Ho3Fe4Ga2Si2 (Immm)

The starting structure is that of Sc3Cu4Si4 (Immm), with Sc replaced by Ho, Cu replaced by Fe, and the Si on one of its sites replaced by Ga.

VASP relaxed the atoms and the lattice in PBE, with PBE PAW potentials (Si, Fe_pv, Ga_d, Ho_3), a 520 eV cutoff, Gaussian smearing of 0.1 eV and 6×6×6 k-points along the computed cell's own vectors. The spins are collinear and spin–orbit coupling is left out, so no moment has an orbital part. An atom's moment is the part within a sphere round it, so the atoms' moments needn't add up to the cell's. In a test, such moments on V to Ni lay typically 0.2 to 0.4 μB from measured ordered moments. In a test, a search of spin orders like the one below ended with antiparallel spins for three in four known antiferromagnets, and with parallel ones for seven in eight ferromagnets.

Computing times, on virtual CPUs of a shared server
Method | k-points | Work | Runs | Total CPU time
PBE (VASP) | 6×6×6 | 1 cell of 11 atoms, relaxed | 6 | 10 h
A total includes any relaxation, mostly from another method's geometry, and further runs for band edges, spin states, other properties or references, whose cells and meshes can differ.

The 4f electrons of Ho are frozen in the core, as in Ho³⁺, so no computed moment includes theirs. By Hund's rules the free ion has 10 μB, from spin and orbit together, and a crystal's field can lower that. The PBE formation energy is against the pure elements, each relaxed by the same method, and has no fitted corrections. In a test on known compounds, such values lay typically 0.05 eV per atom from measured enthalpies, and over 0.18 in one case of ten. It doesn't show whether the crystal is stable against other compounds.

The crystal is orthorhombic (Immm). Its 11-atom cell in extended XYZ format, in Å:
11
Lattice="-4.2407 0 0 0 6.5331 0 2.1204 -3.2665 -6.7296" pbc="T T T"
Si -2.12 4.497 0
Si -2.12 2.036 0
Fe -2.12 5.373 -2.236
Fe 0 -2.107 -4.493
Fe -2.12 1.16 -2.236
Fe 0 2.107 -4.493
Ga -2.12 3.267 -3.789
Ga 0 0 -2.941
Ho 0 3.267 -1.745
Ho -2.12 0 -4.984
Ho 0 0 0

Spin moments in μB, without the 4f electrons of Ho, in the same order of atoms:
PBE: −0.01 −0.01 2.00 2.00 2.00 2.00 −0.08 −0.08 −0.09 −0.09 −0.16

Net spin moment of the 11-atom cell, without the 4f electrons of Ho: PBE gives 7.38 μB
Formation energy: PBE gives −0.417 eV/atom
Volume: PBE gives 16.95 Å³ per atom

In PBE the state given has parallel spins, and no gap or one of under 0.1 eV. Its spins started with sizes of 3 μB on Fe. The crystal was first relaxed from a start with parallel spins, and two other patterns of signs were then tried at that geometry. The first state is the one given. The nearest other had antiparallel spins that cancel, and lay 4 meV per atom of Fe above it. So small a difference leaves the true order open. The relaxation kept the symmetry of the atoms and their starting spins. Any distortions of under 0.02 Å were then averaged out.